Relaxed structures: WIr

In WIr, every W atom was replaced by Nb or Mo. Each began in the structure of WIr, and the atoms and the lattice relaxed within its symmetry.

WIr (Pmma), relaxed in LDA (GPAW):
{"group": "Pmma", "cell": {"a": 4.408, "b": 2.736, "c": 4.777}, "sites": [["Ir", "2f", 0.25, 0.5, 0.324], ["W", "2e", 0.25, 0, 0.8277]]}

NbIr (Pmma), unstable to distortion according to a learned potential, relaxed in LDA (GPAW):
{"group": "Pmma", "cell": {"a": 4.52, "b": 2.795, "c": 4.837}, "sites": [["Ir", "2f", 0.25, 0.5, 0.3141], ["Nb", "2e", 0.25, 0, 0.8089]]}

NbIr (Pmma), held on the lattice of WIr, relaxed in LDA (GPAW):
{"group": "Pmma", "cell": {"a": 4.408, "b": 2.736, "c": 4.777}, "sites": [["Ir", "2f", 0.25, 0.5, 0.3168], ["Nb", "2e", 0.25, 0, 0.8137]]}
